Computed properties of InAl4As2Sb3 (R3m)

The starting structure is that of AlSb (F-43m), with 2/5 of the Sb replaced by As and 1/5 of the Al replaced by In in one ordered arrangement.

How was it computed?
r2SCAN: meta-GGA DFT (our DFT code), gave the structure
PBEsol: plane-wave DFT (our DFT code), relaxed for itself
SevenNet-0: machine-learned potential, relaxed for itself

Computing times, on virtual CPUs of a shared AMD EPYC server
Method | k-points | One run
r2SCAN (our DFT code) | 7×7×7 | 2 min on 1 CPU
r2SCAN (VASP) | 7×7×7 | not given
PBEsol (our DFT code) | 7×7×7 | 77 s on 1 CPU
r2SCAN+rVV10 (our DFT code) | 7×7×7 | 65 s on 1 CPU
OFR2 (VASP) | 7×7×7 | not given
HSE06 (our DFT code) | 3×3×3 | 85 s on 1 CPU
r2SCAN0 (our DFT code) | 3×3×3 | 75 s on 2 CPUs
SevenNet-0 | n/a | under 1 s on 1 CPU
One run is the wall time to compute the 10-atom cell from scratch, at fixed geometry with those k-points, plus any analysis of its bands, orbitals and charges, which differs between methods. Semilocal runs correct the energies, forces and stresses of HSE06 (our DFT code) and r2SCAN0 (our DFT code) for a coarse k-mesh, and a single run's time leaves them out.

The hardness isn't simulated, but is estimated as 0.151 times the shear modulus, by Teter's empirical rule. In tests on known covalent crystals, that was typically within 20% of the measured hardness, and at times 50% off. It leaves out the hardening of real samples by alloying, dopants and other defects.

What does the calculation predict?
Formation energy (eV/atom): r2SCAN gives −0.339, PBEsol gives −0.177, SevenNet-0 gives −0.255
Bulk modulus (GPa): PBEsol gives 56, SevenNet-0 gives 50
Vickers hardness estimate (GPa): PBEsol gives 4.3, SevenNet-0 gives 2.7
Shear modulus (GPa): PBEsol gives 28, SevenNet-0 gives 18

What is known of its stability?
At 0 K, PBEsol finds no imaginary vibration at the zone centre.

Where are the atoms?
data_InAl4As2Sb3
_symmetry_space_group_name_H-M 'R3m'
_symmetry_Int_Tables_number 160
_cell_length_a 4.278
_cell_length_b 4.278
_cell_length_c 52.621
_cell_angle_alpha 90
_cell_angle_beta 90
_cell_angle_gamma 120
loop_
_atom_site_label
_atom_site_fract_x
_atom_site_fract_y
_atom_site_fract_z
Al1 0 0 0.0052
Al2 0 0 0.399
Al3 0 0 0.8009
Al4 0 0 0.1948
As1 0 0 0.3521
As2 0 0 0.1479
In1 0 0 0.5992
Sb1 0 0 0.7502
Sb2 0 0 0.5459
Sb3 0 0 0.9548

In has 4 Sb at 2.73 to 2.81 Å.